Monoclinic Zn2In3GaTe8 from first principles

This crystal was modelled from CdIn2Te4 (I-4) by replacing Cd by Zn, then replacing 25% of the In by Ga in an ordered pattern.

Structure relaxed by PBEsol in the program VASP. Also run on that structure: the hybrid HSEsol (VASP). Relaxed separately: the machine-learned potential PET-MAD-S 1.6.

Computing times, on virtual CPUs of a shared Intel Xeon server
Method | k-points | One run
PBEsol (VASP) | 4×4×3 | 4.1 min on 2 CPUs
HSEsol (VASP) | 2×2×2 | 4.6 min on 6 CPUs
PET-MAD-S 1.6 | n/a | under 1 s on 1 CPU
One run is the wall time to compute the 14-atom cell from scratch, at fixed geometry with those k-points, plus any analysis of its bands, orbitals and charges, which differs between methods.

Spin-orbit coupling is left out of the properties listed below, though the crystal holds Te.

The crystal is monoclinic (C2). Its primitive cell in extended XYZ format, in Å:
14
Lattice="-3.0211 3.0185 6.1199 3.0211 -3.0185 6.1199 6.052 6.0468 0" pbc="T T T"
Zn 0 0 12.222
Zn 3.026 3.023 6.14
Ga 0 0 6.118
In 3.026 3.023 12.236
In -0.013 2.99 9.181
In 6.065 3.057 9.181
Te 1.697 -1.326 7.665
Te 1.763 4.663 7.795
Te 1.658 1.23 10.582
Te 4.712 4.37 4.559
Te 1.34 1.677 4.559
Te 4.394 4.816 10.582
Te 4.289 1.383 7.795
Te 4.355 7.373 7.665

Property | Method and value
Band gap (eV) | PBEsol gives 0.86, HSEsol gives 1.58
Formation energy (eV/atom) | PBEsol gives −0.317, PET-MAD-S 1.6 gives −0.512
Volume per atom (Å³) | PBEsol gives 31.94, PET-MAD-S 1.6 gives 33.20
Bulk modulus (GPa) | PET-MAD-S 1.6 gives 28
Harmonic-mean electron mass (m_e) | PBEsol gives 0.097
Harmonic-mean hole mass (m_e) | PBEsol gives 0.18

In PBEsol the gap is direct in this ordered cell; the valence edge is mainly Te p; the conduction edge is mainly Te p, Te s and Ga s.

At 0 K, PET-MAD-S 1.6 finds no imaginary vibration at the zone centre.